Relaxed structures: Hf5ZrC2N4

One point defect at a time was put into Hf5ZrC2N4: Hf vacancy (site 1 of 3); Hf vacancy (site 2 of 3). The perfect cell has 36 atoms. Its lattice was held, and the atoms relaxed.

Hf5ZrC2N4 (P-3m1), relaxed in r2SCAN:
{"group": "P-3m1", "cell": {"a": 3.242, "c": 15.831}, "sites": [["C", "2d", "1/3", "2/3", 0.5895], ["Hf", "1a", 0, 0, 0], ["Hf", "2d", "1/3", "2/3", 0.3326], ["Hf", "2d", "1/3", "2/3", 0.8376], ["N", "2c", 0, 0, 0.2435], ["N", "2d", "1/3", "2/3", 0.0827], ["Zr", "1b", 0, 0, 0.5]]}

A neutral Hf vacancy (site 1 of 3) in Hf5ZrC2N4 (P-3m1), 36-atom cell, relaxed in r2SCAN:
{"group": "P31m", "cell": {"a": 5.615, "c": 15.831}, "sites": [["C", "1a", 0, 0, 0.4097], ["C", "2b", "1/3", "2/3", 0.4101], ["C", "3c", 0, 0.6672, 0.5893], ["Hf", "1a", 0, 0, 0.6654], ["Hf", "2b", "1/3", "2/3", 0.1657], ["Hf", "2b", "1/3", "2/3", 0.6677], ["Hf", "3c", 0, 0.3198, 0.0023], ["Hf", "3c", 0, 0.6717, 0.3303], ["Hf", "3c", 0, 0.6731, 0.8382], ["N", "1a", 0, 0, 0.9183], ["N", "2b", "1/3", "2/3", 0.9188], ["N", "3c", 0, 0.3324, 0.7565], ["N", "3c", 0, 0.3594, 0.2454], ["N", "3c", 0, 0.6481, 0.0786], ["Zr", "3c", 0, 0.3348, 0.499]]}

A neutral Hf vacancy (site 1 of 3) in Hf5ZrC2N4 (P-3m1), 36-atom cell, relaxed in PBEsol:
{"group": "P31m", "cell": {"a": 5.581, "c": 15.727}, "sites": [["C", "1a", 0, 0, 0.5895], ["C", "2b", "1/3", "2/3", 0.5893], ["C", "3c", 0, 0.6673, 0.4114], ["Hf", "1a", 0, 0, 0.334], ["Hf", "2b", "1/3", "2/3", 0.3319], ["Hf", "2b", "1/3", "2/3", 0.8344], ["Hf", "3c", 0, 0.3205, 0.9976], ["Hf", "3c", 0, 0.6721, 0.6701], ["Hf", "3c", 0, 0.6724, 0.1621], ["N", "1a", 0, 0, 0.0817], ["N", "2b", "1/3", "2/3", 0.0812], ["N", "3c", 0, 0.3326, 0.2441], ["N", "3c", 0, 0.3555, 0.7542], ["N", "3c", 0, 0.6505, 0.9208], ["Zr", "3c", 0, 0.3348, 0.501]]}

A neutral Hf vacancy (site 2 of 3) in Hf5ZrC2N4 (P-3m1), 36-atom cell, relaxed in r2SCAN:
{"group": "P-31m", "cell": {"a": 5.615, "c": 15.831}, "sites": [["C", "6k", 0, 0.333, 0.5898], ["Hf", "2c", "1/3", "2/3", 0], ["Hf", "6k", 0, 0.3232, 0.8404], ["Hf", "6k", 0, 0.3328, 0.3317], ["N", "2e", 0, 0, 0.2442], ["N", "4h", "1/3", "2/3", 0.2422], ["N", "6k", 0, 0.3461, 0.085], ["Zr", "1b", 0, 0, 0.5], ["Zr", "2d", "1/3", "2/3", 0.5]]}

A neutral Hf vacancy (site 2 of 3) in Hf5ZrC2N4 (P-3m1), 36-atom cell, relaxed in PBEsol:
{"group": "P-31m", "cell": {"a": 5.581, "c": 15.727}, "sites": [["C", "6k", 0, 0.333, 0.411], ["Hf", "2c", "1/3", "2/3", 0], ["Hf", "6k", 0, 0.3234, 0.16], ["Hf", "6k", 0, 0.3328, 0.6688], ["N", "2e", 0, 0, 0.2448], ["N", "4h", "1/3", "2/3", 0.2427], ["N", "6k", 0, 0.3445, 0.9154], ["Zr", "1b", 0, 0, 0.5], ["Zr", "2d", "1/3", "2/3", 0.5]]}
